Relaxed structures: Nb5Se4

In Nb5Se4, one Nb atom in 15 (12-fold site) was replaced by Zr, Sn or Hf. All runs used one cell of 27 atoms, in which the atoms and the lattice relaxed.

Zr substituting for Nb (12-fold site) in Nb5Se4 (I4/m), 1 in 15, relaxed in r2SCAN:
{"group": "I4/m", "cell": {"a": 9.977, "c": 10.363}, "sites": [["Nb", "4e", 0, 0, 0.3338], ["Nb", "8h", 0.1283, 0.1939, 0.5], ["Nb", "16i", 0.1307, 0.1967, 0.169], ["Se", "8h", 0.0579, 0.72, 0], ["Se", "16i", 0.0568, 0.7193, 0.3332], ["Zr", "2a", 0, 0, 0]]}

Zr substituting for Nb (12-fold site) in Nb5Se4 (I4/m), 1 in 15, relaxed in PBEsol:
{"group": "I4/m", "cell": {"a": 9.891, "c": 10.219}, "sites": [["Nb", "4e", 0, 0, 0.3339], ["Nb", "8h", 0.1272, 0.1951, 0.5], ["Nb", "16i", 0.1292, 0.1975, 0.1683], ["Se", "8h", 0.0575, 0.7184, 0], ["Se", "16i", 0.0568, 0.7188, 0.3332], ["Zr", "2a", 0, 0, 0]]}

Zr substituting for Nb (12-fold site) in Nb5Se4 (I4/m), 1 in 15, relaxed in HSE06:
{"group": "I4/m", "cell": {"a": 9.924, "c": 10.263}, "sites": [["Nb", "4e", 0, 0, 0.3338], ["Nb", "8h", 0.1279, 0.1952, 0.5], ["Nb", "16i", 0.1301, 0.198, 0.1688], ["Se", "8h", 0.0584, 0.7202, 0], ["Se", "16i", 0.0574, 0.7198, 0.333], ["Zr", "2a", 0, 0, 0]]}

Zr substituting for Nb (12-fold site) in Nb5Se4 (I4/m), 1 in 15, relaxed in HSE12s:
{"group": "I4/m", "cell": {"a": 9.908, "c": 10.26}, "sites": [["Nb", "4e", 0, 0, 0.3338], ["Nb", "8h", 0.1283, 0.1952, 0.5], ["Nb", "16i", 0.1306, 0.198, 0.1689], ["Se", "8h", 0.0582, 0.7204, 0], ["Se", "16i", 0.0571, 0.72, 0.3331], ["Zr", "2a", 0, 0, 0]]}

Sn substituting for Nb (12-fold site) in Nb5Se4 (I4/m), 1 in 15, relaxed in r2SCAN:
{"group": "I4/m", "cell": {"a": 10.078, "c": 10.109}, "sites": [["Nb", "4e", 0, 0, 0.3197], ["Nb", "8h", 0.1264, 0.1922, 0.5], ["Nb", "16i", 0.1368, 0.1987, 0.1536], ["Se", "8h", 0.059, 0.6927, 0], ["Se", "16i", 0.0574, 0.7265, 0.3287], ["Sn", "2a", 0, 0, 0]]}

Sn substituting for Nb (12-fold site) in Nb5Se4 (I4/m), 1 in 15, relaxed in PBEsol:
{"group": "I4/m", "cell": {"a": 9.986, "c": 9.966}, "sites": [["Nb", "4e", 0, 0, 0.322], ["Nb", "8h", 0.1251, 0.1929, 0.5], ["Nb", "16i", 0.1343, 0.1998, 0.157], ["Se", "8h", 0.059, 0.6945, 0], ["Se", "16i", 0.0572, 0.724, 0.3292], ["Sn", "2a", 0, 0, 0]]}

Sn substituting for Nb (12-fold site) in Nb5Se4 (I4/m), 1 in 15, relaxed in HSE06:
{"group": "I4/m", "cell": {"a": 10.019, "c": 10.016}, "sites": [["Nb", "4e", 0, 0, 0.3182], ["Nb", "8h", 0.1284, 0.1937, 0.5], ["Nb", "16i", 0.138, 0.1999, 0.1545], ["Se", "8h", 0.058, 0.6932, 0], ["Se", "16i", 0.0563, 0.7264, 0.329], ["Sn", "2a", 0, 0, 0]]}

Sn substituting for Nb (12-fold site) in Nb5Se4 (I4/m), 1 in 15, relaxed in HSE12s:
{"group": "I4/m", "cell": {"a": 10.008, "c": 9.999}, "sites": [["Nb", "4e", 0, 0, 0.3183], ["Nb", "8h", 0.1279, 0.1938, 0.5], ["Nb", "16i", 0.1374, 0.2002, 0.1548], ["Se", "8h", 0.0585, 0.6939, 0], ["Se", "16i", 0.0566, 0.7264, 0.3291], ["Sn", "2a", 0, 0, 0]]}

Hf substituting for Nb (12-fold site) in Nb5Se4 (I4/m), 1 in 15, relaxed in r2SCAN:
{"group": "I4/m", "cell": {"a": 9.974, "c": 10.347}, "sites": [["Hf", "2a", 0, 0, 0], ["Nb", "4e", 0, 0, 0.333], ["Nb", "8h", 0.1279, 0.1944, 0.5], ["Nb", "16i", 0.13, 0.1968, 0.1682], ["Se", "8h", 0.0581, 0.7199, 0], ["Se", "16i", 0.0571, 0.7195, 0.3331]]}

Hf substituting for Nb (12-fold site) in Nb5Se4 (I4/m), 1 in 15, relaxed in PBEsol:
{"group": "I4/m", "cell": {"a": 9.89, "c": 10.202}, "sites": [["Hf", "2a", 0, 0, 0], ["Nb", "4e", 0, 0, 0.3331], ["Nb", "8h", 0.1268, 0.1955, 0.5], ["Nb", "16i", 0.1287, 0.1976, 0.1677], ["Se", "8h", 0.0577, 0.7183, 0], ["Se", "16i", 0.057, 0.7189, 0.333]]}

Hf substituting for Nb (12-fold site) in Nb5Se4 (I4/m), 1 in 15, relaxed in HSE06:
{"group": "I4/m", "cell": {"a": 9.928, "c": 10.243}, "sites": [["Hf", "2a", 0, 0, 0], ["Nb", "4e", 0, 0, 0.333], ["Nb", "8h", 0.1274, 0.1957, 0.5], ["Nb", "16i", 0.1295, 0.1983, 0.1682], ["Se", "8h", 0.0588, 0.7201, 0], ["Se", "16i", 0.0578, 0.72, 0.3329]]}

Hf substituting for Nb (12-fold site) in Nb5Se4 (I4/m), 1 in 15, relaxed in HSE12s:
{"group": "I4/m", "cell": {"a": 9.91, "c": 10.242}, "sites": [["Hf", "2a", 0, 0, 0], ["Nb", "4e", 0, 0, 0.333], ["Nb", "8h", 0.1279, 0.1955, 0.5], ["Nb", "16i", 0.1301, 0.1983, 0.1683], ["Se", "8h", 0.0586, 0.7203, 0], ["Se", "16i", 0.0574, 0.7201, 0.3329]]}
